Relaxed structures: TlCuHfSe3

The amount of Cd in TlCuHfSe3 was varied, by putting it in place of one Tl atom in cells of 36 and 24 atoms. In each cell the atoms and the lattice relaxed.

TlCuHfSe3 (Cmcm), relaxed in B3LYP:
{"group": "Cmcm", "cell": {"a": 3.941, "b": 15.269, "c": 10.367}, "sites": [["Cu", "4c", 0, 0.4629, 0.25], ["Hf", "4a", 0, 0, 0], ["Se", "4c", 0, 0.0626, 0.25], ["Se", "8f", 0, 0.381, 0.048], ["Tl", "4c", 0, 0.2576, 0.75]]}

Cd substituting for Tl in TlCuHfSe3 (Cmcm), 16.7% Cd, relaxed in r2SCAN:
{"group": "Amm2", "cell": {"a": 10.141, "b": 11.515, "c": 14.574}, "sites": [["Cd", "2b", 0.5, 0, 0.9388], ["Cu", "2a", 0, 0, 0.1258], ["Cu", "2b", 0.5, 0, 0.2049], ["Cu", "4d", 0, 0.1668, 0.628], ["Cu", "4e", 0.5, 0.1655, 0.7028], ["Hf", "4c", 0.2508, 0, 0.6662], ["Hf", "8f", 0.2496, 0.1674, 0.1673], ["Se", "2a", 0, 0, 0.7309], ["Se", "2b", 0.5, 0, 0.5996], ["Se", "4c", 0.2045, 0, 0.041], ["Se", "4c", 0.2989, 0, 0.2916], ["Se", "4d", 0, 0.1658, 0.2302], ["Se", "4e", 0.5, 0.1643, 0.0999], ["Se", "8f", 0.2013, 0.167, 0.5412], ["Se", "8f", 0.3015, 0.1651, 0.7918], ["Tl", "2a", 0, 0, 0.4162], ["Tl", "4d", 0, 0.166, 0.9143], ["Tl", "4e", 0.5, 0.1705, 0.4173]]}

Cd substituting for Tl in TlCuHfSe3 (Cmcm), 16.7% Cd, relaxed in PBEsol:
{"group": "Amm2", "cell": {"a": 9.967, "b": 11.323, "c": 14.246}, "sites": [["Cd", "2b", 0.5, 0, 0.9244], ["Cu", "2a", 0, 0, 0.1275], ["Cu", "2b", 0.5, 0, 0.2043], ["Cu", "4d", 0, 0.1664, 0.6291], ["Cu", "4e", 0.5, 0.1677, 0.7007], ["Hf", "4c", 0.2503, 0, 0.6657], ["Hf", "8f", 0.2505, 0.1675, 0.168], ["Se", "2a", 0, 0, 0.735], ["Se", "2b", 0.5, 0, 0.5959], ["Se", "4c", 0.2049, 0, 0.0381], ["Se", "4c", 0.299, 0, 0.2961], ["Se", "4d", 0, 0.1663, 0.2346], ["Se", "4e", 0.5, 0.1627, 0.0951], ["Se", "8f", 0.2016, 0.1673, 0.5375], ["Se", "8f", 0.3028, 0.1638, 0.7963], ["Tl", "2a", 0, 0, 0.4192], ["Tl", "4d", 0, 0.1654, 0.9185], ["Tl", "4e", 0.5, 0.1697, 0.4154]]}

Cd substituting for Tl in TlCuHfSe3 (Cmcm), 25% Cd, spin-polarized, relaxed in r2SCAN:
24
Lattice="-1.9164 7.2543 0 7.6714 0.0013 0 -3.8357 -0.0007 -10.1379" pbc="T T T"
Hf -0.004 0.021 -10.134
Se -1.94 1.833 -9.628
Se 1.942 1.81 -9.595
Cu 1.921 0.483 -7.603
Cu -1.928 0.554 -7.603
Tl -0.009 3.635 -7.603
Cd -3.838 3.884 -7.603
Se -1.958 6.269 -7.603
Se 1.96 6.251 -7.603
Se -1.94 1.833 -5.579
Se 1.942 1.81 -5.611
Hf -0.004 0.021 -5.073
Hf 1.925 7.246 -5.061
Se -0.006 5.435 -4.568
Se 3.847 5.418 -4.604
Tl 1.92 3.609 -2.551
Cu 3.838 6.685 -2.556
Se 0.001 0.935 -2.537
Se 3.837 0.936 -2.532
Tl 5.756 3.609 -2.518
Cu 0.003 6.684 -2.513
Se 0.012 5.418 -0.465
Se 3.83 5.435 -0.501
Hf -1.91 7.245 -0.008

Cd substituting for Tl in TlCuHfSe3 (Cmcm), 25% Cd, spin-polarized, relaxed in PBEsol:
24
Lattice="-1.8816 7.0853 0 7.5464 0.0051 0 -3.7732 -0.0025 -9.9462" pbc="T T T"
Hf -0.006 0.033 -9.932
Se 1.926 1.832 -9.386
Se -1.924 1.865 -9.434
Cu 1.883 0.416 -7.46
Cu -1.898 0.527 -7.46
Tl -0.006 3.534 -7.46
Cd -3.775 3.604 -7.46
Se 1.947 6.037 -7.46
Se -1.943 6.055 -7.46
Se 1.926 1.832 -5.534
Se -1.924 1.865 -5.485
Hf -0.006 0.033 -4.988
Hf 1.898 7.077 -4.968
Se -0.009 5.265 -4.483
Se 3.798 5.252 -4.528
Se 0.002 0.982 -2.492
Se 3.775 0.984 -2.481
Tl -1.88 3.575 -2.464
Tl 1.893 3.577 -2.509
Cu 0.008 6.554 -2.462
Cu 3.781 6.557 -2.511
Se 3.764 5.267 -0.49
Se 0.025 5.249 -0.446
Hf -1.875 7.074 -0.005
